Relaxed structures: InGaSe2

Sheets with different numbers of layers were taken from layered InGaSe2, stacked as in the bulk. Each sheet stands free in vacuum, and its atoms and in-plane lattice relaxed.

InGaSe2 (Cm), relaxed in PBE+D3(BJ) (VASP):
{"group": "Cm", "cell": {"a": 16.515, "b": 3.894, "c": 12.098, "beta": 123.86}, "sites": [["Ga", "2a", 0.1751, 0.5, 0.3307], ["Ga", "2a", 0.3075, 0.5, 0.2922], ["Ga", "2a", 0.3317, 0, 0.6679], ["In", "2a", 0.0015, 0, 0.0013], ["In", "2a", 0.1507, 0, 0.9613], ["In", "2a", 0.4748, 0, 0.6336], ["Se", "2a", 0.1045, 0, 0.7145], ["Se", "2a", 0.1676, 0, 0.4564], ["Se", "2a", 0.2798, 0.5, 0.0689], ["Se", "2a", 0.3178, 0.5, 0.7864], ["Se", "2a", 0.421, 0, 0.382], ["Se", "2a", 0.4988, 0, 0.1472]]}

A sheet of InGaSe2 (Cm), 1 layer, relaxed in PBE+D3(BJ) (VASP):
12
Lattice="3.892 0 0 -1.946 10.1367 0 0 0 18.2673" pbc="T T F"
Se 1.946 1.302 6.471
Se 1.946 7.776 6.499
Se 0 4.49 6.753
In 0 0.018 7.731
Ga 0 6.776 7.719
Ga 1.946 3.364 7.874
Ga 1.946 3.342 10.347
In 0 6.822 10.34
In 0 0.033 10.502
Se 0 4.421 11.471
Se 1.946 1.303 11.747
Se 1.946 7.869 11.8

A sheet of InGaSe2 (Cm), 2 layers, relaxed in PBE+D3(BJ) (VASP):
24
Lattice="3.8933 0 0 -1.9466 10.1441 0 0 0 26.4332" pbc="T T F"
Se 1.947 1.31 6.472
Se 1.947 7.786 6.475
Se 0 4.489 6.747
In 0 0.016 7.719
Ga 0 6.783 7.69
Ga 1.947 3.372 7.879
In 0 6.823 10.308
Ga 1.947 3.354 10.354
In 0 0.026 10.488
Se 0 4.439 11.472
Se 1.947 1.296 11.726
Se 1.947 7.863 11.765
Se 0 2.531 14.673
Se 0 9.02 14.684
Se 1.947 5.716 14.913
In 1.947 1.248 15.925
Ga 1.947 8.001 15.884
Ga 0 4.603 16.051
Ga 0 4.582 18.525
In 1.947 8.054 18.506
In 1.947 1.264 18.692
Se 1.947 5.659 19.649
Se 0 2.542 19.926
Se 0 9.097 19.97
